Computed properties of Y4SnC2Bi (P-6m2)

The starting structure is a calculated one from the Open Quantum Materials Database.

Structure relaxed by r2SCAN in our DFT code. Relaxed separately: PBEsol (our DFT code) and the machine-learned potential MACE-MPA-0.

Computing times, on virtual CPUs of a shared AMD EPYC server
Method | k-points | One run
r2SCAN (our DFT code) | 12×12×3 | 86 s on 1 CPU
r2SCAN (VASP) | 12×12×3 | not given
PBEsol (our DFT code) | 12×12×3 | 58 s on 1 CPU
r2SCAN+D3(BJ)-ATM (our DFT code) | 12×12×3 | 51 s on 1 CPU
HSE06 (our DFT code) | 11×11×3 | 2 min on 8 CPUs
HISS (our DFT code) | 11×11×3 | 69 s on 8 CPUs
MACE-MPA-0 | n/a | under 1 s on 1 CPU
One run is the wall time to compute the 8-atom cell from scratch, at fixed geometry with those k-points, plus any analysis of its bands, orbitals and charges, which differs between methods.

The formation energy's elemental references include diamond-cubic C. The density of states is a broadened average over interpolated bands, and can be 20% or more from the value at the Fermi level itself.

The crystal is hexagonal (P-6m2). Its primitive cell in POSCAR format:
Y4SnC2Bi
1.0
3.6662 0 0
-1.8331 3.175 0
0 0 15.5679
C Y Sn Bi
2 4 1 1
Direct
0.6667 0.3333 0.2513
0.6667 0.3333 0.7487
0 0 0.3339
0 0 0.6661
0.3333 0.6667 0.1632
0.3333 0.6667 0.8368
0 0 0
0.3333 0.6667 0.5

At 0 K, PBEsol finds no imaginary vibration at the zone centre, though MACE-MPA-0 finds it unstable, with imaginary vibration in a supercell of 32 atoms (down to 55i cm⁻¹).

Property | r2SCAN | PBEsol | MACE-MPA-0
Formation energy (eV/atom) | −0.749 | −0.641 | −0.603
Volume per atom (Å³) | 22.65 | 21.93 | 22.80
Bulk modulus (GPa) | n/a | 84 | 74
Density of states at E_F (states/eV per atom) | 0.33 | 0.38 | n/a
Shear modulus (GPa) | n/a | 50 | 40
Debye temperature from elasticity (K) | n/a | 322 | 290
Highest phonon at Γ (cm⁻¹) | n/a | 485 | 335

It has no band gap in r2SCAN, and the states at the Fermi level are mainly Y d. It has none in HSE06 or HISS either.